In2GaSeS3 (P3m1)

The starting structure is that of In2GaS4 (P3m1), with 1/4 of the S replaced by Se in one ordered arrangement.

The geometry is from PBE+D3(BJ) (VASP, 450 eV cutoff) under symmetry constraints.

Computing times, on virtual CPUs of a shared server
Method | k-points | One run
PBE+D3(BJ) (VASP) | 10×10×3 | 2.3 min on 1 CPU
r2SCAN+rVV10 (VASP) | 10×10×3 | 5.3 min on 2 CPUs
One run is the wall time to compute the 7-atom cell from scratch, at fixed geometry with those k-points, plus any analysis of its bands, orbitals and charges, which differs between methods.

A machine-learned potential finds that this structure, once disturbed, distorts and gains at least 59 meV per atom. The density of states is a broadened average over interpolated bands, and can be 20% or more from the value at the Fermi level itself. The formation energy's elemental references include the S8 molecule.

The crystal is trigonal (P3m1). Its primitive cell in POSCAR format:
In2GaSeS3
1.0
3.9511 0 0
-1.9755 3.4217 0
0 0 12.7634
S Ga Se In
3 1 1 2
Direct
0.3333 0.6667 0.1293
0 0 0.3707
0.3333 0.6667 0.6
0.3333 0.6667 0.31
0 0 0.8895
0.6667 0.3333 0.0154
0 0 0.685

Formation energy (eV/atom): PBE+D3(BJ) gives −0.535
Volume per atom (Å³): PBE+D3(BJ) gives 24.65
Density of states at E_F (states/eV per atom): PBE+D3(BJ) gives 0.43

It has no band gap in PBE+D3(BJ), and the states at the Fermi level are mainly In s and S p.